Relaxed structures: NbWS3Se

In NbWS3Se, one S atom in 24 (site 2 of 6) was replaced by Sb or Bi. All runs used one cell of 48 atoms, in which the atoms and the lattice relaxed.

Sb substituting for S (site 2 of 6) in NbWS3Se (P3m1), 1 in 24, relaxed in r2SCAN+D3(BJ) (our DFT code):
{"group": "P3m1", "cell": {"a": 6.586, "c": 25.024}, "sites": [["Nb", "1a", 0, 0, 0.8706], ["Nb", "1b", "1/3", "2/3", 0.6267], ["Nb", "3d", 0.323, 0.1615, 0.6266], ["Nb", "3d", 0.5048, 0.0097, 0.8705], ["S", "1a", 0, 0, 0.5622], ["S", "1a", 0, 0, 0.6908], ["S", "1b", "1/3", "2/3", 0.4431], ["S", "1b", "1/3", "2/3", 0.8097], ["S", "1b", "1/3", "2/3", 0.9317], ["S", "3d", 0.0003, 0.5002, 0.1827], ["S", "3d", 0.331, 0.1655, 0.8078], ["S", "3d", 0.3311, 0.1656, 0.9338], ["S", "3d", 0.333, 0.1665, 0.443], ["S", "3d", 0.5009, 0.0019, 0.5646], ["S", "3d", 0.5011, 0.0022, 0.6884], ["Sb", "1a", 0, 0, 0.2007], ["Se", "1a", 0, 0, 0.0581], ["Se", "1b", "1/3", "2/3", 0.3157], ["Se", "3d", 0.0023, 0.5012, 0.0556], ["Se", "3d", 0.3346, 0.1673, 0.316], ["W", "1a", 0, 0, 0.3826], ["W", "1b", "1/3", "2/3", 0.1232], ["W", "3d", 0.0004, 0.5002, 0.383], ["W", "3d", 0.3379, 0.1689, 0.123]]}

Sb substituting for S (site 2 of 6) in NbWS3Se (P3m1), 1 in 24, relaxed in rVV10 (our DFT code):
{"group": "P3m1", "cell": {"a": 6.673, "c": 25.258}, "sites": [["Nb", "1a", 0, 0, 0.8702], ["Nb", "1b", "1/3", "2/3", 0.6268], ["Nb", "3d", 0.3332, 0.1666, 0.6268], ["Nb", "3d", 0.5003, 0.0006, 0.8702], ["S", "1a", 0, 0, 0.5638], ["S", "1a", 0, 0, 0.6895], ["S", "1b", "1/3", "2/3", 0.4445], ["S", "1b", "1/3", "2/3", 0.8077], ["S", "1b", "1/3", "2/3", 0.9332], ["S", "3d", 0.0004, 0.5002, 0.1824], ["S", "3d", 0.3328, 0.1664, 0.4444], ["S", "3d", 0.3332, 0.1666, 0.9334], ["S", "3d", 0.3332, 0.1666, 0.8076], ["S", "3d", 0.5, 0, 0.5638], ["S", "3d", 0.5, 0, 0.6895], ["Sb", "1a", 0, 0, 0.2015], ["Se", "1a", 0, 0, 0.0563], ["Se", "1b", "1/3", "2/3", 0.3159], ["Se", "3d", 0.002, 0.501, 0.0541], ["Se", "3d", 0.3349, 0.1675, 0.3162], ["W", "1a", 0, 0, 0.3836], ["W", "1b", "1/3", "2/3", 0.1226], ["W", "3d", 0.0005, 0.5002, 0.3841], ["W", "3d", 0.3367, 0.1684, 0.1223]]}

Sb substituting for S (site 2 of 6) in NbWS3Se (P3m1), 1 in 24, relaxed in HSE06+D3(BJ) (our DFT code):
{"group": "P3m1", "cell": {"a": 6.477, "c": 24.063}, "sites": [["Nb", "1a", 0, 0, 0.8712], ["Nb", "1b", "1/3", "2/3", 0.6266], ["Nb", "3d", 0.3211, 0.1606, 0.6262], ["Nb", "3d", 0.5058, 0.0115, 0.8712], ["S", "1a", 0, 0, 0.5591], ["S", "1a", 0, 0, 0.6931], ["S", "1b", "1/3", "2/3", 0.4443], ["S", "1b", "1/3", "2/3", 0.8085], ["S", "1b", "1/3", "2/3", 0.9343], ["S", "3d", 0.3296, 0.1648, 0.8059], ["S", "3d", 0.3302, 0.1651, 0.937], ["S", "3d", 0.3333, 0.1666, 0.4442], ["S", "3d", 0.5002, 0.0004, 0.1867], ["S", "3d", 0.5013, 0.0026, 0.5621], ["S", "3d", 0.5016, 0.0033, 0.6902], ["Sb", "1a", 0, 0, 0.2038], ["Se", "1a", 0, 0, 0.0563], ["Se", "1b", "1/3", "2/3", 0.3114], ["Se", "3d", 0.0027, 0.5014, 0.0541], ["Se", "3d", 0.3345, 0.1672, 0.312], ["W", "1a", 0, 0, 0.3813], ["W", "1b", "1/3", "2/3", 0.1246], ["W", "3d", 0.0008, 0.5004, 0.3816], ["W", "3d", 0.3382, 0.1691, 0.1241]]}

Bi substituting for S (site 2 of 6) in NbWS3Se (P3m1), 1 in 24, relaxed in r2SCAN+D3(BJ) (VASP):
{"group": "P3m1", "cell": {"a": 6.579, "c": 25.212}, "sites": [["Bi", "1a", 0, 0, 0.2036], ["Nb", "1a", 0, 0, 0.8693], ["Nb", "1b", "1/3", "2/3", 0.6278], ["Nb", "3d", 0.3233, 0.1616, 0.6277], ["Nb", "3d", 0.5049, 0.0098, 0.8693], ["S", "1a", 0, 0, 0.5638], ["S", "1a", 0, 0, 0.6913], ["S", "1b", "1/3", "2/3", 0.4462], ["S", "1b", "1/3", "2/3", 0.809], ["S", "1b", "1/3", "2/3", 0.93], ["S", "3d", 0.0013, 0.5006, 0.1785], ["S", "3d", 0.331, 0.1655, 0.807], ["S", "3d", 0.3312, 0.1656, 0.9321], ["S", "3d", 0.3328, 0.1664, 0.446], ["S", "3d", 0.5009, 0.0018, 0.5662], ["S", "3d", 0.501, 0.0021, 0.689], ["Se", "1a", 0, 0, 0.0542], ["Se", "1b", "1/3", "2/3", 0.3193], ["Se", "3d", 0.0009, 0.5005, 0.0524], ["Se", "3d", 0.3355, 0.1678, 0.3198], ["W", "1a", 0, 0, 0.3859], ["W", "1b", "1/3", "2/3", 0.1193], ["W", "3d", 0.0008, 0.5004, 0.3864], ["W", "3d", 0.3349, 0.1674, 0.1192]]}

Bi substituting for S (site 2 of 6) in NbWS3Se (P3m1), 1 in 24, relaxed in rVV10 (our DFT code):
{"group": "P3m1", "cell": {"a": 6.666, "c": 25.46}, "sites": [["Bi", "1a", 0, 0, 0.2046], ["Nb", "1a", 0, 0, 0.8691], ["Nb", "1b", "1/3", "2/3", 0.6278], ["Nb", "3d", 0.3332, 0.1666, 0.6278], ["Nb", "3d", 0.5002, 0.0003, 0.8692], ["S", "1a", 0, 0, 0.5652], ["S", "1a", 0, 0, 0.69], ["S", "1b", "1/3", "2/3", 0.4472], ["S", "1b", "1/3", "2/3", 0.807], ["S", "1b", "1/3", "2/3", 0.9317], ["S", "3d", 0.0014, 0.5007, 0.1786], ["S", "3d", 0.3326, 0.1663, 0.4469], ["S", "3d", 0.3332, 0.1666, 0.9318], ["S", "3d", 0.3333, 0.1666, 0.807], ["S", "3d", 0.5, 0, 0.5652], ["S", "3d", 0.5, 0, 0.69], ["Se", "1a", 0, 0, 0.0529], ["Se", "1b", "1/3", "2/3", 0.3192], ["Se", "3d", 0.0007, 0.5003, 0.0513], ["Se", "3d", 0.3358, 0.1679, 0.3197], ["W", "1a", 0, 0, 0.3865], ["W", "1b", "1/3", "2/3", 0.119], ["W", "3d", 0.0009, 0.5004, 0.3871], ["W", "3d", 0.3341, 0.167, 0.1188]]}

Bi substituting for S (site 2 of 6) in NbWS3Se (P3m1), 1 in 24, relaxed in HSE06+D3(BJ) (our DFT code):
{"group": "P3m1", "cell": {"a": 6.468, "c": 24.304}, "sites": [["Bi", "1a", 0, 0, 0.2068], ["Nb", "1a", 0, 0, 0.8698], ["Nb", "1b", "1/3", "2/3", 0.6278], ["Nb", "3d", 0.3212, 0.1606, 0.6275], ["Nb", "3d", 0.5057, 0.0114, 0.8698], ["S", "1a", 0, 0, 0.5609], ["S", "1a", 0, 0, 0.6938], ["S", "1b", "1/3", "2/3", 0.4479], ["S", "1b", "1/3", "2/3", 0.8077], ["S", "1b", "1/3", "2/3", 0.9324], ["S", "3d", 0.0011, 0.5005, 0.1816], ["S", "3d", 0.3297, 0.1649, 0.8052], ["S", "3d", 0.3305, 0.1652, 0.935], ["S", "3d", 0.3326, 0.1663, 0.4475], ["S", "3d", 0.5013, 0.0025, 0.5639], ["S", "3d", 0.5016, 0.0033, 0.6908], ["Se", "1a", 0, 0, 0.0516], ["Se", "1b", "1/3", "2/3", 0.3157], ["Se", "3d", 0.0008, 0.5004, 0.0505], ["Se", "3d", 0.3369, 0.1684, 0.3166], ["W", "1a", 0, 0, 0.3849], ["W", "1b", "1/3", "2/3", 0.12], ["W", "3d", 0.0014, 0.5007, 0.3857], ["W", "3d", 0.3336, 0.1668, 0.1196]]}
